Relaxed structures: GdRu2B2

Films of GdRu2B2 with (001) faces were cut to different thicknesses. Each has the bulk's composition, and bare surfaces. The in-plane lattice was held at the bulk's, and all atoms relaxed.

The (001) surface of GdRu2B2 (Fddd), 4.9 Å film, spin-polarized, relaxed in PBEsol:
10
Lattice="5.5187 0.0003 0 -1.6354 5.2708 0 0 0 17.6154" pbc="T T F"
Ru -0.818 2.635 6.768
Gd 0 0 7.596
B 3.427 1.603 7.827
B 0.456 3.668 7.827
Ru 1.942 2.636 8.743
Ru 2.759 0 8.873
B 1.274 1.033 9.788
B 2.609 4.238 9.788
Gd -0.818 2.635 10.02
Ru 0 0 10.848

The (001) surface of GdRu2B2 (Fddd), 7.3 Å film, spin-polarized, relaxed in PBEsol:
15
Lattice="5.5187 0.0003 0 -1.6354 5.2708 0 0 0 20.0461" pbc="T T F"
Ru -0.818 2.635 6.698
Gd 0 0 7.728
B 3.386 1.682 7.748
B 0.498 3.589 7.748
Ru 2.759 0 8.703
Ru 1.942 2.636 8.859
B 1.413 0.992 10.023
Gd -0.818 2.635 10.023
B 2.471 4.279 10.023
Ru 0 0 11.187
Ru 2.759 0 11.343
B 4.18 1.097 12.298
Gd 1.942 2.636 12.318
B -0.297 4.174 12.298
Ru -0.818 2.635 13.349

The (001) surface of GdRu2B2 (Fddd), 9.7 Å film, spin-polarized, relaxed in PBEsol:
20
Lattice="5.5187 0.0003 0 -1.6354 5.2708 0 0 0 22.4769" pbc="T T F"
Ru -0.818 2.635 6.718
Gd 0 0 7.708
B 3.41 1.668 7.782
B 0.474 3.603 7.782
Ru 2.759 0 8.744
Ru 1.942 2.636 8.827
B 1.429 1.018 10.007
B 2.454 4.253 10.007
Gd -0.818 2.635 10.102
Ru 0 0 11.078
Ru 2.759 0 11.399
Gd 1.942 2.636 12.375
B 4.189 1.018 12.47
B -0.305 4.253 12.47
Ru -0.818 2.635 13.65
Ru 0 0 13.733
B 0.65 1.667 14.695
B 3.233 3.604 14.695
Gd 2.759 0 14.769
Ru 1.942 2.636 15.759
